Orthorhombic Mg16Eu2Pt7 from first principles

The starting structure is that of Dy2Pt7In16 (Cmmm), with Dy replaced by Eu, and In replaced by Mg.

VASP relaxed the atoms and the lattice in PBE+U, with PBE PAW potentials (Mg, Eu, Pt), a 520 eV cutoff, Gaussian smearing of 0.1 eV, U = 6 eV on Eu f and 3×3×6 k-points along the computed cell's own vectors. The spins are collinear and spin–orbit coupling is left out, so no moment has an orbital part. An atom's moment is the part within a sphere round it, so the atoms' moments needn't add up to the cell's. In a test, a search of spin orders like the one below ended with antiparallel spins for three in four known antiferromagnets, and with parallel ones for seven in eight ferromagnets.

Computing times, on virtual CPUs of a shared Intel Xeon server
Method | k-points | Work | Runs | Total CPU time
PBE+U (VASP) | 3×3×6 | 1 cell of 25 atoms, relaxed | 4 | 6.7 h
A total includes any relaxation, mostly from another method's geometry, and further runs for band edges, spin states, other properties or references, whose cells and meshes can differ.

The atoms moved far, or the cell changed much in shape, as it relaxed. So its bonds may not be those of the starting structure. The PBE+U formation energy is against the pure elements, each relaxed by the same method, and has no fitted corrections. In a test on known compounds, such values lay typically 0.05 eV per atom from measured enthalpies, and over 0.18 in one case of ten. It doesn't show whether the crystal is stable against other compounds.

The crystal is orthorhombic (Cmmm). Its 25-atom cell in JSON:
{"lattice_angstrom": [[6.1198, -9.7772, 0.0], [6.1198, 9.7772, 0.0], [0.0, 0.0, 4.4479]], "species": ["Mg", "Mg", "Mg", "Mg", "Mg", "Mg", "Mg", "Mg", "Mg", "Mg", "Mg", "Mg", "Mg", "Mg", "Mg", "Mg", "Eu", "Eu", "Pt", "Pt", "Pt", "Pt", "Pt", "Pt", "Pt"], "fractional": [[0.3719, 0.3719, 0.0], [0.6281, 0.6281, 0.0], [0.4899, 0.2644, 0.5], [0.5101, 0.7356, 0.5], [0.2644, 0.4899, 0.5], [0.7356, 0.5101, 0.5], [0.5904, 0.1563, 0.0], [0.4096, 0.8437, 0.0], [0.1563, 0.5904, 0.0], [0.8437, 0.4096, 0.0], [0.6588, 0.0161, 0.5], [0.3412, 0.9839, 0.5], [0.0161, 0.6588, 0.5], [0.9839, 0.3412, 0.5], [0.137, 0.863, 0.0], [0.863, 0.137, 0.0], [0.1569, 0.1569, 0.5], [0.8431, 0.8431, 0.5], [0.5, 0.5, 0.5], [0.7323, 0.2677, 0.5], [0.2677, 0.7323, 0.5], [0.341, 0.1134, 0.0], [0.659, 0.8866, 0.0], [0.1134, 0.341, 0.0], [0.8866, 0.659, 0.0]]}

Spin moments in μB, in the same order of atoms:
PBE+U: 0.00 0.00 0.00 0.00 0.00 0.00 0.00 0.00 0.00 0.00 0.00 0.00 0.00 0.00 0.00 0.00 6.74 6.74 0.00 0.00 0.00 −0.01 −0.01 −0.01 −0.01

Net spin moment of the 25-atom cell: PBE+U gives 14.27 μB
Formation energy: PBE+U gives −0.619 eV/atom
Volume: PBE+U gives 21.29 Å³ per atom

In PBE+U the state given has parallel spins, and no gap or one of under 0.1 eV. Its spins started with sizes of 7 μB on Eu. The crystal was first relaxed from a start with parallel spins, and one other pattern of signs was then tried at that geometry. The first state is the one given. The other had antiparallel spins that cancel, and lay 1 meV per atom of Eu above it. So small a difference leaves the true order open. The relaxation kept the symmetry of the atoms and their starting spins. Any distortions of under 0.02 Å were then averaged out.